Relaxed structures: ZrTiSi4

A uniaxial stress strained ZrTiSi4 along [010]. Positive strain is tensile. Indices refer to the conventional cell of the ordered crystal (F222). The atoms and the rest of the lattice relaxed, so that the only stress is the imposed one.

ZrTiSi4 (F222), -0.8% uniaxial strain along [010], relaxed in PBE (GPAW):
{"group": "F222", "cell": {"a": 4.977, "b": 8.444, "c": 8.798}, "sites": [["Si", "8f", 0, 0.16, 0], ["Si", "8i", 0.25, 0.0928, 0.25], ["Ti", "4d", 0.25, 0.25, 0.75], ["Zr", "4b", 0, 0, 0.5]]}

ZrTiSi4 (F222), +0.8% uniaxial strain along [010], relaxed in PBE (GPAW):
{"group": "F222", "cell": {"a": 4.967, "b": 8.58, "c": 8.791}, "sites": [["Si", "8f", 0, 0.1606, 0], ["Si", "8i", 0.25, 0.0938, 0.25], ["Ti", "4d", 0.25, 0.25, 0.75], ["Zr", "4b", 0, 0, 0.5]]}

ZrTiSi4 (F222), +1.6% uniaxial strain along [010], relaxed in PBE (GPAW):
{"group": "F222", "cell": {"a": 4.962, "b": 8.648, "c": 8.788}, "sites": [["Si", "8f", 0, 0.1608, 0], ["Si", "8i", 0.25, 0.0943, 0.25], ["Ti", "4d", 0.25, 0.25, 0.75], ["Zr", "4b", 0, 0, 0.5]]}

ZrTiSi4 (F222), +1.6% uniaxial strain along [010], other dimensions held, relaxed in PBE (GPAW):
{"group": "F222", "cell": {"a": 4.972, "b": 8.648, "c": 8.794}, "sites": [["Si", "8f", 0, 0.1607, 0], ["Si", "8i", 0.25, 0.0943, 0.25], ["Ti", "4d", 0.25, 0.25, 0.75], ["Zr", "4b", 0, 0, 0.5]]}
